CdGeAs4O2 (P-6m2)

CdGeAs4O2 was modelled from CdGeAs4N2 (P-6m2; itself made from V2GaN by substitution) by replacing N by O.

How was it computed?
We optimised the atoms and lattice with plane-wave PBEsol in VASP, keeping the symmetry. For comparison we relaxed it with the machine-learned potential MACE-MPA-0.

Computing times, on virtual CPUs of a shared server
Method | k-points | One run
PBEsol (VASP) | 14×14×2 | 4 min on 1 CPU
MACE-MPA-0 | n/a | under 1 s on 1 CPU
One run is the wall time to compute the 8-atom cell from scratch, at fixed geometry with those k-points, plus any analysis of its bands, orbitals and charges, which differs between methods.

A machine-learned potential finds that this structure, once disturbed, distorts and gains at least 361 meV per atom. The density of states is a broadened average over interpolated bands, and can be 20% or more from the value at the Fermi level itself.

What does the calculation predict?
Method | Formation energy (eV/atom) | Volume per atom (Å³) | Density of states at E_F (states/eV per atom)
PBEsol | −0.003 | 17.17 | 0.39
MACE-MPA-0 | −0.016 | 19.23 | n/a

It has no band gap in PBEsol.

What is known of its stability?
At 0 K, MACE-MPA-0 finds it unstable, with imaginary vibration at the zone centre (down to 256i cm⁻¹).

Where are the atoms?
The crystal is hexagonal (P-6m2). Its primitive cell in extended XYZ format, in Å:
8
Lattice="3.0128 0 0 -1.5064 2.6092 0 0 0 17.4778" pbc="T T T"
O 0 0 3.55
O 0 0 13.928
Ge 1.506 0.87 0
As 1.506 0.87 6.396
As 0 1.739 2.454
As 0 1.739 15.024
As 1.506 0.87 11.082
Cd 0 1.739 8.739